Crystal record: TiWRu3Co2Ni (I212121)

TiWRu3Co2Ni was built from TiWRu3Co3 (P-4m2; itself made from TaCo3 by substitution) by replacing 33.3% of the Co by Ni in an ordered pattern.

Method
r2SCAN: meta-GGA DFT (VASP), gave the structure
PBEsol: plane-wave DFT (VASP), relaxed for itself
PET-OMat-S: machine-learned potential, relaxed for itself

Computing times, on virtual CPUs of a shared Intel Xeon server
Method | k-points | One run
r2SCAN (VASP) | 6×6×6 | 3.8 min on 16 CPUs
PBEsol (VASP) | 6×6×6 | 3.1 min on 8 CPUs
PET-OMat-S | n/a | under 1 s on 1 CPU
One run is the wall time to compute the 16-atom cell from scratch, at fixed geometry with those k-points, plus any analysis of its bands, orbitals and charges, which differs between methods.

The properties listed below are for a state with no moment on Co or Ni. The density of states is a broadened average over interpolated bands, and can be 20% or more from the value at the Fermi level itself.

Structure
{"space_group": "I212121 (No. 24)", "abc_angstrom": [5.25, 5.251, 14.814], "angles": [90, 90, 90], "sites": [["Ti", "4a", 0.7547, 0, 0.25], ["Co", "4b", 0.25, 0.0018, 0], ["Ni", "4c", 0, 0.25, 0.6197], ["Co", "4c", 0, 0.25, 0.1182], ["Ru", "4c", 0, 0.25, 0.379], ["Ru", "4c", 0, 0.25, 0.8784], ["Ru", "4a", 0.2483, 0, 0.25], ["W", "4b", 0.25, 0.4941, 0]]}

Properties
Formation energy (eV/atom): r2SCAN gives −0.115, PBEsol gives −0.189, PET-OMat-S gives −0.175
Volume per atom (Å³): r2SCAN gives 12.76, PBEsol gives 12.55, PET-OMat-S gives 13.03
Bulk modulus (GPa): PET-OMat-S gives 233
Density of states within 0.4 eV of E_F (states/eV per atom): r2SCAN gives 0.93, PBEsol gives 0.99

It has no band gap in r2SCAN, and the states at the Fermi level are mainly Ru d and Co d.

Stability
At 0 K, PET-OMat-S finds no imaginary vibration in a supercell of 64 atoms. Its r2SCAN energy of mixing from TiWRu3Co3 and TiWRu3Ni3 in the P-4m2 structure is −3 meV/atom.